Relaxed structures from a DFT study of La on Ti's site in TiO2 (I41/amd)

They can include metastable forms and reference structures, such as a clean host or a free molecule. Learned potentials proposed many of the starting structures, and made any amorphous part.

A periodic cell (LaO96Ti47, charge -1), relaxed in r2SCAN:
144
Lattice="0 -7.5551 9.58 0 7.5551 9.58 -11.3326 -7.5551 0" pbc="T T T"
O -3.803 -2.839 0.803
Ti -7.454 -4.722 1.265
O -1.905 -1.051 1.622
O -5.608 -4.728 1.659
O -3.72 -4.728 3.197
O -3.783 -0.908 3.205
O -0.001 -0.919 3.161
O -7.428 -4.802 3.333
Ti -9.453 -8.491 3.592
O -11.311 -4.721 3.578
Ti -5.671 -0.945 3.608
Ti -1.888 -0.948 3.59
Ti -5.615 -4.731 3.665
Ti -9.375 -4.706 3.751
O -9.414 -6.617 4.026
O -5.57 -6.637 4.035
O -5.617 -2.827 4.026
O -1.882 -2.833 3.982
O -1.902 0.929 4.026
O -9.416 -8.505 5.582
O -5.656 -4.729 5.629
O -1.881 -4.733 5.569
O -5.661 -0.951 5.607
O -1.917 -0.956 5.585
O -9.319 -4.723 5.694
O -1.989 2.828 5.692
Ti -9.427 -10.392 5.968
Ti -9.417 -6.63 6.013
Ti -5.653 -6.631 6.001
Ti -9.41 -2.814 6.032
Ti -5.652 -2.83 6.003
Ti -1.906 -2.839 5.965
Ti -5.672 0.928 6.009
Ti -1.905 0.923 6.007
O -11.331 -10.338 6.29
O -7.527 -6.658 6.411
O -11.328 -6.598 6.361
O -3.783 -6.606 6.4
O -11.327 -2.878 6.366
O -3.781 -2.851 6.396
O -7.524 -2.788 6.423
O -3.797 0.903 6.413
O -9.43 -10.377 7.946
O -1.908 -6.686 7.922
O -1.9 -2.796 7.932
O -9.417 -6.582 7.972
O -5.648 -6.607 8.005
O -9.409 -2.892 7.988
O -5.648 -2.848 8.001
O -1.903 0.94 7.975
O -5.679 0.952 8.006
O -1.905 4.715 7.992
Ti -11.33 -6.625 8.326
Ti -11.33 -2.88 8.325
Ti -0.004 -2.861 8.256
O -11.331 -12.31 8.423
Ti -7.555 -10.4 8.395
Ti -7.541 -6.616 8.396
Ti -3.772 -6.598 8.404
Ti -7.536 -2.838 8.407
Ti -3.772 -2.846 8.402
Ti -3.786 0.94 8.397
Ti -7.565 0.953 8.4
O -11.244 -1.061 8.65
O -11.278 -8.439 8.674
O -7.565 -8.505 8.793
O -3.791 -8.496 8.814
O -11.32 -4.749 8.773
O -7.522 -4.726 8.807
O -3.719 -4.728 8.828
O -3.772 -0.95 8.799
O -7.549 -0.941 8.809
O -3.772 2.831 8.797
O -0.208 -6.872 10.14
O -0.104 -2.679 10.156
O -0.005 0.941 10.342
O -0.01 4.668 10.335
O -7.451 -10.382 10.369
O -7.56 -6.618 10.381
O -3.736 -6.607 10.399
O -7.557 -2.833 10.393
O -3.839 -2.831 10.379
O -3.783 0.942 10.378
O -7.573 0.953 10.398
Ti -11.329 -8.479 10.711
Ti -0.005 6.506 10.732
La -11.28 -12.356 10.788
Ti -7.548 -8.511 10.783
Ti -3.777 -8.502 10.794
Ti -11.323 -4.758 10.75
Ti -7.564 -4.73 10.791
Ti -7.554 -0.944 10.79
Ti -3.779 -0.95 10.785
Ti -3.744 2.828 10.787
Ti -3.828 -4.724 10.862
O -9.444 -8.535 11.176
O -5.662 -8.473 11.205
O -9.448 -4.733 11.173
O -5.699 -4.727 11.23
O -9.454 -0.936 11.175
O -5.673 -0.922 11.199
O -1.894 -0.922 11.183
O -1.871 2.823 11.172
O -9.194 -12.091 11.427
O -2.072 -4.579 11.419
O -11.33 -8.565 12.746
O -7.558 -8.529 12.762
O -11.325 -4.736 12.752
O -7.595 -4.727 12.776
O -3.777 -0.991 12.766
O -7.558 -0.928 12.772
O -3.874 -4.792 12.898
Ti -9.454 -8.509 13.169
Ti -9.451 -4.724 13.172
Ti -5.69 -4.733 13.235
Ti -5.662 -0.952 13.185
Ti -1.879 -0.963 13.162
Ti -1.865 2.829 13.173
Ti -1.89 -4.718 13.315
O -9.371 -10.372 13.643
O -9.443 -6.627 13.563
O -5.753 -6.631 13.619
O -9.448 -2.827 13.559
O -5.707 -2.832 13.603
O -1.939 -2.828 13.634
O -1.885 0.924 13.554
O -9.446 -4.725 15.149
O -9.425 -8.495 15.176
O -5.669 -4.73 15.208
O -5.67 -0.957 15.182
O -1.909 -0.948 15.165
Ti -9.425 -6.613 15.549
Ti -1.914 0.933 15.533
Ti -5.672 -2.835 15.58
Ti -1.912 -2.818 15.602
O -0.004 0.87 15.864
O -7.553 -6.608 15.989
O -7.548 -2.846 15.975
O -3.796 -2.798 15.999
O -9.439 -6.642 17.532
O -5.676 -2.849 17.573
Ti -0.019 0.859 17.814
Ti -3.791 -2.83 17.983
O -7.585 -4.725 18.411

A periodic cell (LaO96Ti47, charge +1, atomic moments summing to 1.6 μB), relaxed in r2SCAN:
144
Lattice="0 -7.5551 9.58 0 7.5551 9.58 -11.3326 -7.5551 0" pbc="T T T"
O -3.78 -2.822 0.786
Ti -7.438 -4.724 1.237
O -1.89 -0.929 1.596
O -5.599 -4.71 1.666
O -3.706 -4.719 3.194
O -3.774 -0.884 3.184
O -0.004 -0.94 3.157
O -7.393 -4.759 3.345
Ti -9.443 -8.491 3.587
Ti -5.667 -0.943 3.596
Ti -1.89 -0.927 3.581
Ti -9.201 -4.726 3.738
Ti -5.537 -4.726 3.678
O 0.001 2.835 3.683
O -9.52 -6.589 4.004
O -5.549 -6.625 4.033
O -5.584 -2.821 4.028
O -1.891 -2.818 3.975
O -1.841 0.962 4.018
O -9.392 -8.485 5.581
O -5.622 -4.723 5.633
O -1.841 -4.718 5.567
O -5.666 -0.943 5.593
O -1.943 -0.932 5.572
O -9.251 -4.719 5.682
O -2.076 2.831 5.683
Ti -1.91 -2.823 5.947
Ti -9.434 -10.39 5.955
Ti -9.415 -6.62 6.013
Ti -5.646 -6.627 6.006
Ti -9.415 -2.825 6.013
Ti -5.653 -2.816 6.001
Ti -5.676 0.928 6.003
Ti -1.914 0.936 6.014
O 0 -2.675 6.282
O -7.52 -6.656 6.399
O -3.757 -6.62 6.416
O -11.328 -2.902 6.352
O -7.523 -2.796 6.408
O -3.769 -2.83 6.407
O -3.806 0.907 6.41
O -0.001 1.014 6.352
O -1.879 -2.871 7.941
O -9.47 -10.493 7.977
O -5.651 -6.623 8.001
O -9.42 -6.54 7.955
O -1.864 -6.506 7.973
O -9.429 -2.842 7.97
O -5.648 -2.81 8.003
O -5.681 0.926 8.001
O -1.9 0.949 7.973
O -1.907 4.672 7.955
Ti -0.005 -2.622 8.233
O 0 -4.713 8.319
Ti 0.001 1.014 8.303
Ti 0 4.663 8.303
Ti -7.56 -10.4 8.399
Ti -7.541 -6.619 8.387
Ti -3.773 -6.596 8.399
Ti -7.536 -2.827 8.394
Ti -3.773 -2.834 8.4
Ti -7.557 0.947 8.399
Ti -3.795 0.94 8.396
O -11.23 -8.376 8.639
O -0.065 6.501 8.643
O -7.616 -8.511 8.784
O -3.717 -8.485 8.782
O -11.331 -4.716 8.769
O -7.535 -4.72 8.79
O -3.79 -4.712 8.834
O -3.744 -0.952 8.804
O -7.592 -0.936 8.8
O -3.787 2.834 8.787
O -0.157 -2.602 10.15
O -11.23 -14.373 10.158
O -11.33 -2.855 10.325
O -0.008 0.977 10.323
O -7.499 -10.389 10.377
O -7.555 -6.62 10.368
O -3.848 -6.611 10.375
O -7.538 -2.833 10.374
O -3.776 -2.834 10.395
O -7.535 0.945 10.39
O -3.802 0.948 10.373
La -11.33 -12.257 10.802
Ti -7.552 -8.509 10.777
Ti -3.783 -8.488 10.776
Ti -7.585 -4.726 10.759
Ti -3.889 -4.72 10.819
Ti -7.554 -0.941 10.789
Ti -3.779 -0.946 10.79
Ti 0 -0.854 10.759
Ti -3.745 2.839 10.758
Ti -0.001 2.841 10.763
Ti 0 6.537 10.759
O -9.448 -8.519 11.175
O -5.669 -8.503 11.193
O -9.457 -4.721 11.17
O -5.731 -4.73 11.245
O -9.435 -1.004 11.193
O -5.666 -0.949 11.207
O -1.902 -0.86 11.199
O -1.876 2.837 11.169
O -9.201 -12.223 11.405
O -2.128 -4.823 11.408
O -11.329 -8.5 12.737
O 0 2.836 12.748
O -7.56 -8.551 12.766
O -7.625 -4.725 12.774
O -3.774 -1.036 12.786
O -7.56 -0.855 12.782
O -3.936 -4.662 12.924
Ti -9.445 -8.515 13.163
Ti -9.472 -4.726 13.174
Ti -5.667 -0.945 13.189
Ti -1.891 -0.948 13.166
Ti -1.86 2.839 13.176
Ti -5.794 -4.716 13.257
Ti -2.129 -4.718 13.318
O -9.493 -10.406 13.593
O -9.444 -6.624 13.558
O -5.74 -6.619 13.606
O -1.807 -2.854 13.58
O -9.441 -2.821 13.572
O -5.792 -2.818 13.616
O -1.891 0.934 13.573
O -9.488 -4.724 15.147
O -9.388 -8.51 15.152
O -5.708 -4.721 15.213
O -1.938 -0.958 15.16
O -5.663 -0.944 15.184
Ti -9.423 -6.618 15.531
Ti -1.896 0.946 15.536
Ti -5.684 -2.817 15.588
Ti -1.913 -2.822 15.592
O -11.33 -6.763 15.865
O -7.563 -6.617 15.987
O -7.574 -2.823 15.998
O -3.81 -2.793 15.978
O -9.454 -6.554 17.529
O -5.681 -2.815 17.582
Ti -11.327 -6.804 17.82
Ti -3.79 -2.821 17.968
O -7.536 -4.729 18.413

A periodic cell (LaO96Ti47, charge +3, atomic moments summing to 1.7 μB), relaxed in r2SCAN:
144
Lattice="0 -7.5551 9.58 0 7.5551 9.58 -11.3326 -7.5551 0" pbc="T T T"
O -3.774 -2.819 0.791
Ti -7.486 -4.729 1.207
Ti 0.001 -0.752 1.167
O -5.625 -4.716 1.61
O -1.895 -0.872 1.562
O -0.001 -0.903 3.147
O -3.739 -4.752 3.164
O -3.785 -0.863 3.161
O -7.443 -4.666 3.272
Ti -9.45 -8.49 3.525
Ti -1.885 -0.925 3.524
O -11.328 -4.743 3.565
Ti -5.573 -4.726 3.629
Ti -5.648 -0.941 3.595
Ti -9.243 -4.758 3.694
O -1.974 -2.817 3.892
O -9.459 -6.606 4.013
O -5.62 -6.618 4.006
O -5.58 -2.823 4.007
O -1.84 0.959 4.003
O -9.458 -8.502 5.538
O -1.955 -4.725 5.538
O -1.899 -0.938 5.528
O -5.691 -4.729 5.592
O -5.7 -0.944 5.579
O -9.312 -4.74 5.672
O -2.033 2.819 5.664
Ti -9.285 -10.38 5.814
Ti -2.075 -2.812 5.82
Ti -9.419 -6.646 6.004
Ti -5.663 -6.619 5.994
Ti -9.462 -2.872 6.041
O -0.01 -2.921 5.973
Ti -5.735 -2.829 5.968
Ti -1.927 0.923 5.998
O -7.56 -6.681 6.418
O -3.796 -6.599 6.403
O -7.568 -2.823 6.404
O -3.841 -2.831 6.356
O -3.785 0.883 6.411
O -0.005 1.037 6.371
O -0.012 4.721 6.399
Ti -0.014 -2.981 7.738
O -9.463 -10.344 7.82
O -1.891 -2.77 7.813
O -1.896 -6.6 7.948
O -9.477 -6.649 7.995
O -5.677 -6.589 7.996
O -9.453 -2.799 7.985
O -5.667 -2.834 7.986
O -1.868 0.905 7.988
O -5.668 0.963 7.993
O -1.897 4.776 7.992
Ti -0.011 -6.552 8.35
Ti -0.008 1.23 8.284
Ti -7.561 -10.391 8.357
O -11.325 -8.541 8.375
Ti -7.545 -6.625 8.397
Ti -3.782 -6.595 8.377
Ti -7.552 -2.823 8.402
Ti -3.797 -2.828 8.364
Ti -3.8 0.935 8.391
Ti -7.566 0.956 8.375
Ti -0.016 4.874 8.367
O -0.018 -4.64 8.476
O -11.329 -0.869 8.749
O -7.582 -8.516 8.795
O -3.798 -8.485 8.783
O -7.585 -4.731 8.781
O -3.733 -4.704 8.791
O -3.763 -0.952 8.793
O -7.566 -0.932 8.777
O -3.751 2.829 8.785
O -0.014 2.963 8.756
O -0.022 -1.709 9.502
O -0.008 -6.501 10.278
O -0.006 1.066 10.291
O -7.609 -10.399 10.354
O -7.63 -6.638 10.387
O -3.823 -6.594 10.363
O -7.568 -2.823 10.367
O -3.759 -2.834 10.351
O -11.329 -2.723 10.361
O -3.709 0.925 10.383
O -7.488 0.954 10.361
La -11.307 -11.663 10.736
Ti -7.571 -4.725 10.749
Ti -7.558 -8.525 10.778
Ti -3.793 -8.48 10.756
Ti -3.836 -4.725 10.783
Ti -3.78 -0.962 10.779
Ti -7.535 -0.926 10.755
Ti -3.754 2.835 10.752
Ti -0.001 3.039 10.795
O -9.437 -0.858 11.147
O -9.551 -8.637 11.238
O -5.7 -8.513 11.171
O -9.465 -4.698 11.153
O -5.703 -4.713 11.182
O -1.8 -1.074 11.242
O -5.638 -0.952 11.172
Ti -0.007 -0.49 11.162
O -1.869 2.871 11.159
O -9.3 -12.351 11.35
O -2.017 -4.718 11.336
O -7.591 -4.742 12.739
O -7.549 -0.888 12.743
O -7.568 -8.583 12.764
O -3.884 -4.73 12.841
O -3.776 -0.997 12.766
O -0.001 2.846 12.751
O -0.007 -0.758 12.981
Ti -9.446 -4.773 13.145
Ti -5.756 -4.73 13.202
Ti -5.693 -0.939 13.181
Ti -1.884 2.798 13.157
Ti -9.377 -8.547 13.271
Ti -2.078 -4.75 13.257
Ti -1.969 -0.976 13.272
O -9.398 -6.634 13.548
O -9.368 -2.824 13.473
O -9.589 -10.434 13.587
O -5.738 -6.623 13.585
O -1.774 -2.868 13.595
O -5.722 -2.83 13.582
O -1.931 0.931 13.557
O -9.398 -4.732 15.112
O -9.382 -8.522 15.188
O -5.659 -4.73 15.168
O -1.975 -0.959 15.19
O -5.65 -0.946 15.157
Ti -5.614 -2.837 15.547
Ti -9.45 -6.606 15.561
Ti -5.688 -6.62 15.571
Ti -1.893 -2.863 15.609
Ti -1.901 0.958 15.563
O -7.513 -2.833 15.931
O -0.009 0.93 15.897
O -7.553 -6.603 15.982
O -3.78 -2.825 15.988
O -9.453 -6.586 17.525
O -5.684 -2.844 17.565
Ti -3.802 -2.819 17.983
O -7.608 -4.708 18.375

A periodic cell (LaO96Ti47, atomic moments summing to 0.8 μB), relaxed in r2SCAN:
144
Lattice="0 -7.5551 9.58 0 7.5551 9.58 -11.3326 -7.5551 0" pbc="T T T"
O -3.787 -2.829 0.795
Ti -7.457 -4.727 1.274
O -1.889 -0.964 1.607
O -5.612 -4.719 1.659
O -11.33 -8.492 3.171
O -3.727 -4.723 3.199
O -3.781 -0.921 3.186
O -7.441 -4.768 3.317
Ti -9.432 -8.495 3.604
Ti -5.667 -0.945 3.602
Ti -1.894 -0.933 3.586
Ti -9.422 -4.721 3.711
Ti -5.63 -4.727 3.667
O -9.421 -6.621 4.021
O -5.575 -6.63 4.04
O -5.614 -2.822 4.03
O -1.892 -2.828 3.978
O -1.913 0.929 4.023
O -9.394 -8.502 5.596
O -5.636 -4.726 5.635
O -1.847 -4.723 5.571
O -5.666 -0.947 5.6
O -1.938 -0.946 5.582
O -9.332 -4.723 5.668
O -1.994 2.827 5.667
Ti -1.916 -2.832 5.945
Ti -9.432 -10.402 5.958
Ti -9.401 -6.624 6.002
Ti -5.643 -6.626 6.005
Ti -9.406 -2.825 6.007
Ti -5.654 -2.824 6.002
Ti -5.676 0.93 6.005
Ti -1.921 0.932 6
O -11.33 -6.579 6.346
O -11.33 -2.881 6.348
O -0.001 -2.68 6.273
O -7.518 -6.645 6.409
O -3.761 -6.616 6.419
O -7.525 -2.81 6.418
O -3.774 -2.838 6.405
O -3.804 0.918 6.415
O -1.881 -2.865 7.938
O -9.469 -10.489 7.979
O -5.646 -6.628 8.01
O -9.414 -6.535 7.959
O -1.866 -6.53 7.972
O -9.424 -2.864 7.976
O -5.648 -2.815 8.005
O -5.682 0.927 8.008
O -1.899 0.955 7.972
O -1.911 4.66 7.965
O -0.003 -4.723 8.248
Ti -0.007 -2.61 8.213
Ti -11.327 -6.545 8.289
Ti -0.003 4.642 8.291
Ti -7.557 -10.41 8.407
Ti -7.544 -6.615 8.394
Ti -3.774 -6.59 8.409
Ti -7.541 -2.835 8.404
Ti -3.777 -2.842 8.407
Ti -3.789 0.944 8.4
Ti -7.557 0.954 8.408
O -11.222 -8.374 8.636
O -0.046 6.474 8.627
O -7.619 -8.512 8.787
O -3.723 -8.489 8.792
O -11.327 -4.73 8.775
O -7.523 -4.723 8.801
O -3.774 -4.716 8.832
O -3.741 -0.951 8.803
O -7.587 -0.938 8.806
O -3.792 2.832 8.797
O -11.265 -14.419 10.142
O -0.17 -2.591 10.132
O -11.329 -2.874 10.325
O -0.006 0.971 10.326
O -7.487 -10.389 10.38
O -7.553 -6.62 10.375
O -3.803 -6.608 10.387
O -7.535 -2.839 10.382
O -3.786 -2.829 10.395
O -7.558 0.942 10.399
O -3.798 0.95 10.376
La -11.308 -12.277 10.697
Ti -7.549 -8.509 10.779
Ti -3.778 -8.495 10.781
Ti -11.328 -4.731 10.785
Ti -7.565 -4.729 10.786
Ti -11.326 -1.041 10.776
Ti -7.55 -0.95 10.792
Ti -3.777 -0.941 10.791
Ti -0.003 -0.867 10.765
Ti -3.754 2.835 10.785
Ti -3.855 -4.72 10.855
O -9.446 -8.525 11.18
O -5.664 -8.493 11.189
O -9.447 -4.726 11.175
O -5.708 -4.729 11.236
O -9.434 -1.011 11.2
O -5.666 -0.938 11.202
O -1.9 -0.86 11.205
O -1.878 2.831 11.174
O -9.228 -12.177 11.395
O -2.077 -4.747 11.386
O -11.33 -8.523 12.749
O -7.552 -8.52 12.759
O -11.329 -4.729 12.752
O -7.597 -4.728 12.78
O -3.78 -0.995 12.779
O -7.55 -0.91 12.78
O -3.878 -4.716 12.893
O -11.324 -12.279 13.086
Ti -9.44 -8.517 13.165
Ti -9.444 -4.733 13.168
Ti -5.695 -4.725 13.244
Ti -1.896 -0.952 13.18
Ti -5.663 -0.949 13.194
Ti -1.881 2.835 13.17
Ti -1.9 -4.722 13.282
O -9.398 -10.376 13.614
O -9.437 -6.625 13.561
O -5.725 -6.626 13.614
O -9.437 -2.834 13.576
O -5.737 -2.825 13.617
O -1.909 -2.827 13.606
O -1.892 0.937 13.576
O -9.399 -8.502 15.168
O -9.484 -4.727 15.15
O -5.694 -4.726 15.214
O -5.668 -0.95 15.19
O -1.932 -0.948 15.177
Ti -9.419 -6.616 15.529
Ti -1.898 0.949 15.538
Ti -5.684 -2.828 15.586
Ti -1.926 -2.826 15.581
O -11.33 -6.766 15.856
O -7.561 -6.614 15.992
O -7.571 -2.837 15.998
O -3.809 -2.807 15.99
O -9.456 -6.568 17.532
O -5.682 -2.819 17.586
Ti -11.33 -6.846 17.797
Ti -3.788 -2.83 17.975
O -7.551 -4.73 18.413

A periodic cell (LaO96Ti47, charge +2, atomic moments summing to 0.9 μB), relaxed in r2SCAN:
144
Lattice="0 -7.5551 9.58 0 7.5551 9.58 -11.3326 -7.5551 0" pbc="T T T"
O -3.719 -2.8 0.787
Ti -7.591 -4.696 1.258
O -5.673 -4.641 1.604
O -1.855 -0.767 1.595
O -3.773 -4.797 3.156
O -7.506 -4.746 3.245
O -3.773 -1 3.157
O -0.008 -1.016 3.221
Ti -9.434 -8.566 3.601
Ti -5.674 -4.758 3.605
Ti -5.65 -0.998 3.601
Ti -1.914 -1.009 3.601
O -0.007 2.643 3.644
Ti -9.441 -4.878 3.713
O -1.927 -2.893 3.941
O -9.329 -6.71 4.044
O -5.657 -6.662 3.989
O -5.597 -2.873 4.018
O -2.001 0.849 4.049
O -1.919 -4.796 5.53
O -9.491 -8.563 5.586
O -9.248 -4.761 5.646
O -5.69 -4.766 5.592
O -5.662 -0.988 5.575
O -1.858 -1.006 5.587
O -2.099 2.798 5.653
Ti -9.42 -10.492 5.922
Ti -1.909 -2.934 5.92
Ti -9.391 -6.702 6.006
Ti -5.681 -6.66 5.961
Ti -9.392 -2.901 5.979
Ti -5.646 -2.876 5.988
Ti -5.654 0.897 5.969
Ti -1.933 0.855 6.014
O -0.005 -2.949 6.184
O -0.004 1.254 6.228
O -7.537 -6.745 6.4
O -3.801 -6.655 6.377
O -3.769 -2.889 6.394
O -7.525 -2.835 6.406
O -3.798 0.826 6.401
O -0.002 4.689 6.365
O -11.327 -8.201 7.83
O -9.491 -10.439 7.902
O -1.886 -6.572 7.908
O -1.841 -2.872 7.915
O -9.441 -2.745 7.949
Ti -11.329 -9.889 8.044
O -5.663 -6.581 7.971
O -9.419 -6.46 7.95
O -5.638 -2.796 8
O -5.674 0.974 7.979
O -1.912 1.079 7.954
O -1.892 4.815 7.951
Ti -11.33 -6.332 8.118
Ti -11.327 -2.746 8.276
Ti -7.596 -10.381 8.378
Ti -7.535 -6.586 8.394
Ti -3.798 -6.578 8.388
Ti -7.524 -2.79 8.382
Ti -3.741 -2.828 8.378
Ti -7.539 0.994 8.391
Ti -3.796 0.968 8.394
O -7.621 -8.485 8.79
O -3.771 -8.467 8.783
O -7.528 -4.684 8.777
O -3.753 -4.704 8.804
O -7.561 -0.905 8.787
O -3.722 -0.934 8.789
O -3.804 2.865 8.776
O -0.01 3.015 8.754
O -0.001 -4.854 8.871
O -0.007 6.699 8.904
O -11.28 -9.542 9.897
O -0.021 -5.747 9.881
O -0.012 1.054 10.141
O -7.668 -10.366 10.373
O -7.505 -6.588 10.357
O -3.853 -6.589 10.362
O -7.639 -2.794 10.368
O -3.674 -2.821 10.375
O -7.524 0.978 10.369
O -3.824 0.96 10.36
O 0.001 4.74 10.434
Ti -7.545 -4.688 10.747
Ti -7.546 -8.479 10.767
Ti -3.786 -8.468 10.763
Ti -3.797 -4.71 10.818
Ti -7.566 -0.901 10.762
Ti -3.795 -0.93 10.762
Ti -3.823 2.86 10.755
Ti -0.018 2.863 10.773
Ti -0.01 6.456 10.86
Ti -11.323 -8.096 10.975
O -9.462 -4.745 11.134
O -1.895 2.82 11.137
O -5.668 -8.51 11.17
O -9.423 -8.325 11.249
O -5.691 -4.636 11.195
O -5.676 -0.95 11.164
O -9.496 -0.762 11.178
O -1.898 -0.825 11.227
O -9.398 -12.322 11.341
La -0.063 -3.695 11.294
O -2.001 -4.831 11.351
O -7.589 -4.793 12.738
O -7.572 -1.011 12.736
O -0.014 2.744 12.715
O -7.529 -8.623 12.777
O -3.869 -4.745 12.843
O -3.809 -1.067 12.766
O -0.004 -1.045 12.794
Ti -9.448 -4.791 13.117
Ti -1.926 2.763 13.113
Ti -9.37 -8.583 13.202
Ti -5.723 -4.755 13.198
Ti -5.696 -0.999 13.171
Ti -1.968 -1.028 13.187
Ti -2.016 -4.875 13.31
O -9.524 -10.454 13.542
O -9.443 -6.671 13.547
O -9.425 -2.894 13.52
O -1.813 -2.91 13.522
O -1.909 0.88 13.535
O -5.698 -6.659 13.578
O -5.752 -2.871 13.597
O -9.42 -4.794 15.115
O -5.662 -0.987 15.149
O -1.975 -1.006 15.138
O -9.36 -8.557 15.152
O -5.666 -4.762 15.177
Ti -9.355 -6.668 15.499
Ti -1.981 0.891 15.493
Ti -5.686 -2.869 15.573
Ti -1.936 -2.888 15.566
O -0.005 0.785 15.813
O -7.537 -6.653 15.964
O -7.565 -2.869 15.969
O -3.811 -2.84 15.984
O -9.457 -6.575 17.495
O -5.697 -2.795 17.578
Ti -0.002 0.8 17.657
Ti -3.807 -2.801 17.96
O -7.593 -4.698 18.38

A periodic cell (LaO48Ti23, atomic moments summing to 0.9 μB), relaxed in r2SCAN:
72
Lattice="0 0 9.58 -7.5551 7.5551 0 -9.4438 -1.8888 4.79" pbc="T T T"
Ti -7.511 6.642 1.132
Ti -3.786 2.853 1.289
O -5.648 2.839 1.625
O -9.429 6.595 1.564
O -7.569 2.807 3.12
Ti -9.455 2.84 3.245
O -11.332 6.688 3.188
O -7.535 6.769 3.154
O -3.861 2.868 3.317
O -9.4 4.798 3.53
Ti -9.42 6.715 3.497
Ti -5.65 -0.947 3.618
O -9.478 0.978 3.626
Ti -5.68 2.801 3.645
O -1.946 0.974 4.044
O -13.212 4.711 4.021
O -5.782 4.713 4.032
O -5.724 0.924 4.058
O -9.518 3.389 5.14
O -9.493 -0.994 5.444
O -9.44 6.59 5.492
O -5.568 -0.969 5.592
O -13.188 2.838 5.617
O -5.752 2.797 5.628
Ti -1.878 0.976 6.012
La -9.351 1.265 5.961
Ti -13.222 4.724 6.007
Ti -5.711 4.693 6.007
Ti -5.591 0.909 6.061
Ti -9.462 4.913 6.191
O -3.742 0.917 6.448
O -15.098 4.742 6.393
O -7.569 4.728 6.457
O -11.348 4.786 6.475
O -7.339 0.674 6.632
O -11.452 0.885 6.608
O -1.861 0.844 7.966
O -13.254 4.682 8.006
O -5.643 4.651 8.013
O -5.558 1.026 8.114
O -9.458 4.68 8.06
O -9.417 0.954 8.333
Ti -15.139 4.696 8.411
Ti -11.402 4.75 8.441
Ti -7.506 4.705 8.438
Ti -11.297 0.944 8.489
Ti -7.485 0.873 8.529
Ti -3.739 0.973 8.458
O -7.502 6.561 8.734
O -11.394 2.849 8.799
O -7.499 2.8 8.795
O -11.323 6.615 8.822
O -7.448 -0.991 8.871
O -3.625 2.852 8.864
O -3.784 0.953 10.427
O -15.118 4.678 10.404
O -11.409 4.739 10.405
O -7.504 4.723 10.389
O -11.378 0.942 10.482
O -7.483 0.912 10.485
Ti -7.482 2.823 10.741
Ti -11.442 2.863 10.74
Ti -7.539 -0.997 10.83
Ti -11.353 6.637 10.799
O -9.452 2.89 10.968
O -9.434 -1.006 11.119
O -5.653 -0.978 11.213
O -13.277 2.801 11.175
O -11.371 2.89 12.683
O -7.539 -0.988 12.791
Ti -9.44 -0.931 13.128
Ti -13.214 2.824 13.2

A periodic cell (LaO48Ti23, charge +3, net moment 2 μB), relaxed in HSE06:
72
Lattice="0 0 9.58 -7.5551 7.5551 0 -9.4438 -1.8888 4.79" pbc="T T T"
Ti -3.793 2.861 1.221
Ti -7.512 6.669 1.162
O -5.658 2.854 1.631
O -9.427 6.669 1.598
Ti -9.503 2.577 3.016
O -7.621 2.789 3.092
O -11.286 6.635 3.213
O -7.561 6.591 3.177
O -3.897 2.819 3.286
Ti -9.418 6.89 3.479
Ti -5.642 -0.97 3.622
Ti -5.766 2.78 3.639
O -9.446 4.608 3.629
O -9.505 0.93 3.715
O -1.786 1.056 3.962
O -13.212 4.701 4.028
O -5.767 4.68 4.045
O -5.709 0.91 4.062
O -9.502 3.923 4.732
O -9.435 -0.956 5.504
O -9.433 6.709 5.491
O -5.533 -0.991 5.599
O -13.255 2.848 5.573
O -5.786 2.787 5.596
Ti -5.563 0.896 6.034
Ti -1.837 1.07 6.047
La -9.325 1.413 5.953
Ti -13.246 4.718 6.017
Ti -5.782 4.673 6.003
O -15.102 4.741 6.421
Ti -9.48 5.171 6.381
O -3.726 0.94 6.458
O -7.692 4.575 6.475
O -11.272 4.651 6.495
O -7.348 0.722 6.606
O -11.447 1.048 6.571
O -1.832 0.829 7.957
O -13.252 4.694 7.997
O -5.693 4.652 7.993
O -5.523 1.019 8.094
O -9.464 4.931 8.184
Ti -11.555 1.03 8.446
O -9.407 0.964 8.386
Ti -15.157 4.66 8.422
Ti -7.298 0.816 8.513
Ti -3.68 0.979 8.451
Ti -7.521 4.67 8.504
Ti -11.444 4.793 8.475
O -7.594 2.757 8.767
O -11.359 2.866 8.783
O -3.644 2.859 8.846
O -11.388 6.641 8.849
O -7.457 6.566 8.791
O -7.528 -1.009 8.854
O -7.365 0.886 10.444
O -11.509 0.971 10.422
O -3.754 0.974 10.417
O -15.208 4.664 10.401
O -11.38 4.742 10.399
O -7.54 4.684 10.381
Ti -7.436 2.78 10.696
Ti -11.561 2.892 10.716
Ti -7.552 -1.006 10.834
Ti -11.361 6.659 10.81
O -9.474 2.68 10.859
O -5.637 -1.005 11.249
O -9.417 -0.907 11.162
O -13.343 2.839 11.164
O -11.373 2.885 12.631
O -7.528 -0.989 12.786
Ti -9.391 -1.017 13.203
Ti -13.269 2.846 13.192
